Crystal record: Co2FeSn (Fm-3m)

Co2FeSn was modelled from Ru2FeSn (Fm-3m) by replacing Ru by Os, then replacing Os by Co.

How was it computed?
We optimised the atoms and lattice with plane-wave PBEsol in Quantum ESPRESSO, keeping the symmetry. We then ran LDA (GPAW) on the result. For comparison we relaxed it with the machine-learned potential PET-OMat-S.

Computing times, on virtual CPUs of a shared Intel Xeon server
Method | k-points | One run
PBEsol (Quantum ESPRESSO) | 11×11×11 | 94 s on 6 CPUs
LDA (GPAW) | 11×11×11 | not given
PET-OMat-S | n/a | under 1 s on 1 CPU
One run is the wall time to compute the 4-atom cell from scratch, at fixed geometry with those k-points, plus any analysis of its bands, orbitals and charges, which differs between methods.

The Fermi velocity is from interpolated bands, which at times puts it 10 to 20% too low. The density of states is a broadened average over interpolated bands, and can be 20% or more from the value at the Fermi level itself. The spins were started parallel, and another order may lie lower. A review of the runs doubts the density of states and mean Fermi velocity, as the average over energy may be far from the value at the Fermi level itself, and can even change the other way.

What does the calculation predict?
Property | PBEsol | PET-OMat-S | LDA
Formation energy (eV/atom) | −0.006 | −0.015 | n/a
Spin moment per atom (μB) | 1.41 | n/a | 1.28
Volume per atom (Å³) | 12.86 | 13.42 | n/a
Bulk modulus (GPa) | n/a | 155 | n/a
Density of states at E_F (states/eV per atom) | 1.22 | n/a | 1.56
Mean Fermi velocity (10⁵ m/s) | 2.0 | n/a | 1.7

It has no band gap in PBEsol, and the states at the Fermi level are mainly Co d and Fe d.

What has been measured?
The measured saturation moment per atom is 1.295 μB at 5 K (Authors not shown, J. Electrochem. Soc. 169(9), 2022; it includes the orbital moment; on deposited layers), while PBEsol gives 1.41 μB.

What is known of its stability?
At 0 K, PET-OMat-S finds no imaginary vibration in a supercell of 32 atoms.

Where are the atoms?
The crystal is cubic (Fm-3m). Its primitive cell in extended XYZ format, in Å:
4
Lattice="0 2.952 2.952 2.952 0 2.952 2.952 2.952 0" pbc="T T T"
Fe 0 0 0
Co 1.476 1.476 1.476
Co 4.428 4.428 4.428
Sn 2.952 2.952 2.952